Relaxed structures: TmFe4Cu3O12

In TmFe4Cu3O12, one Cu atom in 6 was replaced by Ni or Zn. All runs used one cell of 40 atoms, in which the atoms and the lattice relaxed.

Ni substituting for Cu in TmFe4Cu3O12 (Im-3), 1 in 6, spin-polarized, relaxed in PBEsol:
{"group": "Pmmm", "cell": {"a": 7.052, "b": 7.075, "c": 7.084}, "sites": [["Cu", "1c", 0, 0, 0.5], ["Cu", "1d", 0.5, 0, 0.5], ["Cu", "1e", 0, 0.5, 0], ["Cu", "1f", 0.5, 0.5, 0], ["Cu", "1g", 0, 0.5, 0.5], ["Fe", "8A", 0.2503, 0.2497, 0.2498], ["Ni", "1b", 0.5, 0, 0], ["O", "4u", 0, 0.3, 0.1757], ["O", "4v", 0.5, 0.2002, 0.3246], ["O", "4w", 0.1771, 0, 0.3009], ["O", "4x", 0.3227, 0.5, 0.1984], ["O", "4y", 0.3057, 0.1743, 0], ["O", "4z", 0.1991, 0.3232, 0.5], ["Tm", "1a", 0, 0, 0], ["Tm", "1h", 0.5, 0.5, 0.5]]}
